Relaxed structures: GeSiO4

A uniaxial stress strained GeSiO4 along [100]. Positive strain is tensile. Indices refer to the conventional cell of the ordered crystal (C2). The atoms and the rest of the lattice relaxed, so that the only stress is the imposed one.

GeSiO4 (C2), -1.2% uniaxial strain along [100], relaxed in PBE (VASP):
{"group": "C2", "cell": {"a": 8.901, "b": 5.112, "c": 8.526, "beta": 90.86}, "sites": [["Ge", "4c", 0.1661, 0.4722, 0.5656], ["O", "2a", 0, 0.4411, 0], ["O", "2b", 0, 0.3137, 0.5], ["O", "4c", 0.1576, 0.6099, 0.7534], ["O", "4c", 0.1931, 0.7296, 0.4306], ["O", "4c", 0.2208, 0.7832, 0.0368], ["Si", "4c", 0.1648, 0.5278, 0.9387]]}

GeSiO4 (C2), +1.2% uniaxial strain along [100], relaxed in PBE (VASP):
{"group": "C2", "cell": {"a": 9.118, "b": 5.098, "c": 8.479, "beta": 91.24}, "sites": [["Ge", "4c", 0.165, 0.4757, 0.5649], ["O", "2a", 0, 0.4573, 0], ["O", "2b", 0, 0.3235, 0.5], ["O", "4c", 0.157, 0.6132, 0.754], ["O", "4c", 0.1978, 0.7315, 0.4297], ["O", "4c", 0.2331, 0.7654, 0.0411], ["Si", "4c", 0.1639, 0.5238, 0.9393]]}

GeSiO4 (C2), +2.4% uniaxial strain along [100], relaxed in PBE (VASP):
{"group": "C2", "cell": {"a": 9.226, "b": 5.095, "c": 8.455, "beta": 91.7}, "sites": [["Ge", "4c", 0.1648, 0.4767, 0.5643], ["O", "2a", 0, 0.4785, 0], ["O", "2b", 0, 0.3277, 0.5], ["O", "4c", 0.1577, 0.6146, 0.754], ["O", "4c", 0.2, 0.7314, 0.4291], ["O", "4c", 0.2449, 0.7514, 0.0426], ["Si", "4c", 0.1638, 0.5228, 0.9395]]}

GeSiO4 (C2), +2.4% uniaxial strain along [100], other dimensions held, relaxed in PBE (VASP):
{"group": "C2", "cell": {"a": 9.226, "b": 5.107, "c": 8.499, "beta": 90.98}, "sites": [["Ge", "4c", 0.1645, 0.4757, 0.5647], ["O", "2a", 0, 0.4709, 0], ["O", "2b", 0, 0.329, 0.5], ["O", "4c", 0.1578, 0.6106, 0.7542], ["O", "4c", 0.2008, 0.7303, 0.4304], ["O", "4c", 0.2393, 0.7597, 0.0396], ["Si", "4c", 0.1639, 0.5237, 0.9395]]}
